Relaxed structures: NbCo3

Biaxial strain was applied to NbCo3 in the (001) plane. Positive strain is tensile. The atoms and the rest of the lattice relaxed, so that the only stress is the imposed one.

NbCo3 (Pm-3m), relaxed in PBE (VASP):
{"group": "Pm-3m", "cell": {"a": 3.63}, "sites": [["Co", "3c", 0, 0.5, 0.5], ["Nb", "1a", 0, 0, 0]]}

NbCo3 (Pm-3m), -1% biaxial strain in the (001) plane, relaxed in PBE (VASP):
{"group": "P4/mmm", "cell": {"a": 3.593, "c": 3.665}, "sites": [["Co", "1c", 0.5, 0.5, 0], ["Co", "2e", 0, 0.5, 0.5], ["Nb", "1a", 0, 0, 0]]}

NbCo3 (Pm-3m), -2% biaxial strain in the (001) plane, relaxed in PBE (VASP):
{"group": "P4/mmm", "cell": {"a": 3.557, "c": 3.7}, "sites": [["Co", "1c", 0.5, 0.5, 0], ["Co", "2e", 0, 0.5, 0.5], ["Nb", "1a", 0, 0, 0]]}

NbCo3 (Pm-3m), -3% biaxial strain in the (001) plane, relaxed in PBE (VASP):
{"group": "P4/mmm", "cell": {"a": 3.521, "c": 3.736}, "sites": [["Co", "1c", 0.5, 0.5, 0], ["Co", "2e", 0, 0.5, 0.5], ["Nb", "1a", 0, 0, 0]]}

NbCo3 (Pm-3m), -3% biaxial strain in the (001) plane, other dimensions held, relaxed in PBE (VASP):
{"group": "P4/mmm", "cell": {"a": 3.521, "c": 3.63}, "sites": [["Co", "1c", 0.5, 0.5, 0], ["Co", "2e", 0, 0.5, 0.5], ["Nb", "1a", 0, 0, 0]]}
